Relaxed structures: LiTa3O8

In LiTa3O8, a fraction x of the Ta atoms was replaced by Nb. Every composition used one cell of 24 atoms with 6 of these sites, and the atoms and the lattice relaxed.

LiTa3O8 (C2/c), relaxed in r2SCAN (our DFT code):
{"group": "C2/c", "cell": {"a": 9.429, "b": 11.565, "c": 5.045, "beta": 90.94}, "sites": [["Li", "4e", 0, 0.1571, 0.75], ["O", "8f", 0.1166, 0.3219, 0.5755], ["O", "8f", 0.1167, 0.1969, 0.1048], ["O", "8f", 0.1325, 0.4366, 0.0818], ["O", "8f", 0.1461, 0.0491, 0.5639], ["Ta", "4e", 0, 0.3308, 0.25], ["Ta", "8f", 0.2406, 0.0868, 0.2463]]}

LiTa3O8 (C2/c), relaxed in PBEsol (our DFT code):
{"group": "C2/c", "cell": {"a": 9.421, "b": 11.548, "c": 5.041, "beta": 90.91}, "sites": [["Li", "4e", 0, 0.158, 0.75], ["O", "8f", 0.1159, 0.3224, 0.5761], ["O", "8f", 0.1168, 0.197, 0.1054], ["O", "8f", 0.133, 0.4369, 0.0826], ["O", "8f", 0.1458, 0.0494, 0.5647], ["Ta", "4e", 0, 0.3303, 0.25], ["Ta", "8f", 0.241, 0.0861, 0.246]]}

LiTa2NbO8 (C2), relaxed in PBEsol (VASP):
{"group": "C2", "cell": {"a": 9.425, "b": 11.557, "c": 5.037, "beta": 90.86}, "sites": [["Li", "2a", 0, 0.8438, 0], ["Li", "2b", 0, 0.1599, 0.5], ["Nb", "4c", 0.2386, 0.0879, 0.9959], ["O", "4c", 0.1156, 0.1967, 0.8527], ["O", "4c", 0.1163, 0.6765, 0.8275], ["O", "4c", 0.1168, 0.803, 0.3561], ["O", "4c", 0.1174, 0.3203, 0.3247], ["O", "4c", 0.1322, 0.4361, 0.8298], ["O", "4c", 0.1335, 0.5626, 0.3342], ["O", "4c", 0.1456, 0.0498, 0.3134], ["O", "4c", 0.1456, 0.9505, 0.8166], ["Ta", "2a", 0, 0.3323, 0], ["Ta", "2b", 0, 0.6693, 0.5], ["Ta", "4c", 0.2417, 0.914, 0.4974]]}

Li2Ta3Nb3O16 (C2), relaxed in PBEsol (our DFT code):
{"group": "C2", "cell": {"a": 9.438, "b": 11.551, "c": 5.028, "beta": 90.88}, "sites": [["Li", "2a", 0, 0.8393, 0], ["Li", "2b", 0, 0.1566, 0.5], ["Nb", "2b", 0, 0.6649, 0.5], ["Nb", "4c", 0.2378, 0.911, 0.4958], ["O", "4c", 0.1154, 0.8031, 0.3517], ["O", "4c", 0.1164, 0.3234, 0.327], ["O", "4c", 0.1166, 0.1973, 0.8566], ["O", "4c", 0.1173, 0.6795, 0.8234], ["O", "4c", 0.1318, 0.5644, 0.3279], ["O", "4c", 0.1333, 0.4377, 0.8334], ["O", "4c", 0.1462, 0.9508, 0.8141], ["O", "4c", 0.1462, 0.0497, 0.3175], ["Ta", "2a", 0, 0.332, 0], ["Ta", "4c", 0.2408, 0.0867, 0.9988]]}

Li2TaNb5O16 (P1), relaxed in PBEsol (our DFT code):
24
Lattice="4.7403 -5.8006 -0.0024 4.7011 5.7687 0.0003 -0.0814 0.0015 5.0159" pbc="T T T"
O 1.379 -0.578 0.333
O 5.975 -0.75 0.41
O 5.822 2.051 0.367
O 5.82 -3.518 0.511
Nb 2.22 1.04 1.242
Nb 4.687 -1.921 1.268
Ta 7.152 0.979 1.259
Li 4.686 3.915 1.263
O 3.607 -3.52 1.975
O 3.446 -0.744 2.109
O 3.575 2.065 2.129
O 8.023 -0.599 2.178
O 1.339 0.571 2.838
O 5.785 -2.082 2.888
O 5.912 0.719 2.89
O 5.75 3.491 3.021
Li 4.666 -3.961 3.755
Nb 7.147 -1.068 3.783
Nb 2.189 -1.033 3.758
Nb 4.661 1.881 3.761
O 3.552 3.489 4.502
O 3.547 -2.064 4.639
O 3.396 0.73 4.616
O 7.985 0.544 4.671
